Relaxed structures: RbSnCl3

The amount of Tl in RbSnCl3 was varied, by putting it in place of one Sn atom in cells of 40 and 20 atoms. In each cell the atoms and the lattice relaxed.

RbSnCl3 (R-3), relaxed in r2SCAN+D3(BJ):
{"group": "R-3", "cell": {"a": 8.14, "c": 18.607}, "sites": [["Cl", "18f", 0.0135, 0.2598, 0.7352], ["Rb", "6c", 0, 0, 0.1258], ["Sn", "6c", 0, 0, 0.3479]]}

RbSnCl3 (R-3), relaxed in HSE06:
{"group": "R-3", "cell": {"a": 8.159, "c": 20.385}, "sites": [["Cl", "18f", 0.0073, 0.7488, 0.7381], ["Rb", "6c", 0, 0, 0.1314], ["Sn", "6c", 0, 0, 0.3362]]}

Tl substituting for Sn in RbSnCl3 (R-3), 12.5% Tl, spin-polarized, relaxed in r2SCAN:
{"group": "R3", "cell": {"a": 16.16, "c": 19.509}, "sites": [["Cl", "9b", 0.0099, 0.6292, 0.2674], ["Cl", "9b", 0.0325, 0.8712, 0.7459], ["Cl", "9b", 0.033, 0.2136, 0.5963], ["Cl", "9b", 0.0361, 0.8316, 0.0704], ["Cl", "9b", 0.0448, 0.3405, 0.0689], ["Cl", "9b", 0.1285, 0.0016, 0.2592], ["Cl", "9b", 0.157, 0.6981, 0.068], ["Cl", "9b", 0.1729, 0.4699, 0.6001], ["Rb", "3a", 0, 0, 0.1229], ["Rb", "3a", 0, 0, 0.8632], ["Rb", "9b", 0.0036, 0.504, 0.8689], ["Rb", "9b", 0.1725, 0.826, 0.463], ["Sn", "3a", 0, 0, 0.3386], ["Sn", "9b", 0.0009, 0.5037, 0.6567], ["Sn", "9b", 0.0036, 0.4987, 0.3449], ["Tl", "3a", 0, 0, 0.6459]]}

Tl substituting for Sn in RbSnCl3 (R-3), 12.5% Tl, spin-polarized, relaxed in PBEsol:
{"group": "R3", "cell": {"a": 15.6, "c": 20.065}, "sites": [["Cl", "9b", 0.0018, 0.3669, 0.7363], ["Cl", "9b", 0.0296, 0.8268, 0.0717], ["Cl", "9b", 0.0351, 0.6997, 0.5991], ["Cl", "9b", 0.0372, 0.2095, 0.5926], ["Cl", "9b", 0.0395, 0.8717, 0.7476], ["Cl", "9b", 0.1364, 0.0069, 0.2594], ["Cl", "9b", 0.1632, 0.4744, 0.597], ["Cl", "9b", 0.1669, 0.6984, 0.0709], ["Rb", "3a", 0, 0, 0.1308], ["Rb", "3a", 0, 0, 0.8599], ["Rb", "9b", 0.0011, 0.5014, 0.8646], ["Rb", "9b", 0.1707, 0.8238, 0.4668], ["Sn", "3a", 0, 0, 0.3399], ["Sn", "9b", 0.0004, 0.5027, 0.6573], ["Sn", "9b", 0.1632, 0.3343, 0.6764], ["Tl", "3a", 0, 0, 0.6503]]}

Tl substituting for Sn in RbSnCl3 (R-3), 12.5% Tl, spin-polarized, relaxed in r2SCAN+D3(BJ):
{"group": "R3", "cell": {"a": 16.101, "c": 18.729}, "sites": [["Cl", "9b", 0.0104, 0.6267, 0.2679], ["Cl", "9b", 0.031, 0.2144, 0.598], ["Cl", "9b", 0.0328, 0.8724, 0.7491], ["Cl", "9b", 0.0346, 0.8285, 0.0711], ["Cl", "9b", 0.0493, 0.3439, 0.068], ["Cl", "9b", 0.1308, 0.0067, 0.2545], ["Cl", "9b", 0.155, 0.6942, 0.0659], ["Cl", "9b", 0.172, 0.4715, 0.6023], ["Rb", "3a", 0, 0, 0.1138], ["Rb", "3a", 0, 0, 0.8677], ["Rb", "9b", 0.0051, 0.5061, 0.8727], ["Rb", "9b", 0.1727, 0.348, 0.461], ["Sn", "3a", 0, 0, 0.3383], ["Sn", "9b", 0.0004, 0.5059, 0.6518], ["Sn", "9b", 0.003, 0.4967, 0.3505], ["Tl", "3a", 0, 0, 0.6419]]}

Tl substituting for Sn in RbSnCl3 (R-3), 12.5% Tl, spin-polarized, relaxed in HSE06:
{"group": "R3", "cell": {"a": 16.141, "c": 20.317}, "sites": [["Cl", "9b", 0.0081, 0.6336, 0.2669], ["Cl", "9b", 0.0299, 0.8656, 0.7421], ["Cl", "9b", 0.0354, 0.8297, 0.0732], ["Cl", "9b", 0.0371, 0.2111, 0.5947], ["Cl", "9b", 0.0378, 0.335, 0.0712], ["Cl", "9b", 0.1304, 0.004, 0.2579], ["Cl", "9b", 0.1648, 0.7038, 0.0715], ["Cl", "9b", 0.1749, 0.4689, 0.5977], ["Rb", "3a", 0, 0, 0.1255], ["Rb", "3a", 0, 0, 0.8575], ["Rb", "9b", 0.003, 0.5, 0.8678], ["Rb", "9b", 0.167, 0.8249, 0.4654], ["Sn", "3a", 0, 0, 0.3334], ["Sn", "9b", 0.0015, 0.5013, 0.6633], ["Sn", "9b", 0.0035, 0.5023, 0.3396], ["Tl", "3a", 0, 0, 0.6497]]}

Tl substituting for Sn in RbSnCl3 (R-3), 25% Tl, spin-polarized, relaxed in r2SCAN:
20
Lattice="-7.8981 0 0 -3.9491 6.84 0 3.9491 2.28 -12.6682" pbc="T T T"
Sn -3.949 6.84 -12.066
Rb -3.949 2.28 -10.886
Cl -0.547 2.177 -10.737
Cl -5.561 5.277 -10.737
Cl -1.79 6.225 -10.737
Cl 1.985 2.096 -8.073
Cl -3.127 4.073 -8.073
Cl -6.756 7.511 -8.073
Rb 0 4.56 -8.047
Sn -3.949 6.84 -7.035
Sn -3.949 2.28 -6.476
Cl -0.649 2.046 -5.444
Cl -5.396 5.255 -5.444
Cl -1.853 6.379 -5.444
Rb -7.898 4.56 -3.492
Rb -3.949 6.84 -2.958
Cl -7.263 2.483 -0.976
Cl -10.015 5.049 -0.976
Cl -6.416 6.148 -0.976
Tl -3.949 2.28 -0.037

Tl substituting for Sn in RbSnCl3 (R-3), 25% Tl, spin-polarized, relaxed in PBEsol:
20
Lattice="-7.7723 0 0 -3.8861 6.731 0 3.8861 2.2437 -13.2004" pbc="T T T"
Sn -3.886 6.731 -12.813
Cl -0.64 2.146 -11.432
Cl -5.425 5.104 -11.432
Cl -1.707 6.212 -11.432
Rb -3.886 2.244 -10.901
Rb 0 4.487 -9.103
Cl 1.863 2.097 -8.22
Cl -3.002 4.069 -8.22
Cl -6.634 7.296 -8.22
Sn -3.886 6.731 -6.989
Sn -3.886 2.244 -6.597
Cl -0.945 1.892 -5.383
Cl -5.052 4.966 -5.383
Cl -1.775 6.604 -5.383
Rb -7.772 4.487 -3.77
Rb -3.886 6.731 -2.922
Cl -6.969 2.548 -1.197
Cl -9.853 4.761 -1.197
Cl -6.495 6.152 -1.197
Tl -3.886 2.244 -0.214

Tl substituting for Sn in RbSnCl3 (R-3), 25% Tl, spin-polarized, relaxed in r2SCAN+D3(BJ):
20
Lattice="-7.8394 0 0 -3.9197 6.7891 0 3.9197 2.263 -12.4454" pbc="T T T"
Sn -3.92 6.789 -11.809
Rb -3.92 2.263 -10.718
Cl -0.545 2.165 -10.495
Cl -5.522 5.234 -10.495
Cl -1.772 6.178 -10.495
Cl 1.971 2.09 -7.938
Cl -3.095 4.037 -7.938
Rb 0 4.526 -7.861
Cl -6.715 7.451 -7.938
Sn -3.92 6.789 -6.994
Sn -3.92 2.263 -6.32
Cl -0.658 2.044 -5.377
Cl -5.36 5.197 -5.377
Cl -1.821 6.337 -5.377
Rb -7.839 4.526 -3.431
Rb -3.92 6.789 -2.94
Cl -7.217 2.439 -0.947
Cl -9.958 5.03 -0.947
Cl -6.343 6.109 -0.947
Tl -3.92 2.263 -0.11
